Relaxed structures: Si

In pure Si, a fraction x of the Si atoms was replaced by Ge. Every composition used one cell of 8 atoms, and the atoms and the lattice relaxed.

Si (Fd-3m), relaxed in optB88-vdW (VASP):
{"group": "Fd-3m", "origin": 2, "cell": {"a": 5.469}, "sites": [["Si", "8b", 0.125, 0.125, 0.625]]}

Si3Ge (P-4m2), relaxed in LDA (CP2K):
{"group": "P-4m2", "cell": {"a": 3.843, "c": 5.433}, "sites": [["Ge", "1a", 0, 0, 0], ["Si", "1c", 0.5, 0.5, 0.5], ["Si", "2g", 0, 0.5, 0.2545]]}

SiGe (F-43m), relaxed in optB88-vdW (VASP):
{"group": "F-43m", "cell": {"a": 5.593}, "sites": [["Ge", "4a", 0, 0, 0], ["Si", "4d", 0.25, 0.25, 0.75]]}

SiGe3 (P-4m2), relaxed in LDA (CP2K):
{"group": "P-4m2", "cell": {"a": 3.914, "c": 5.534}, "sites": [["Ge", "1d", 0, 0, 0.5], ["Ge", "2g", 0, 0.5, 0.2451], ["Si", "1b", 0.5, 0.5, 0]]}
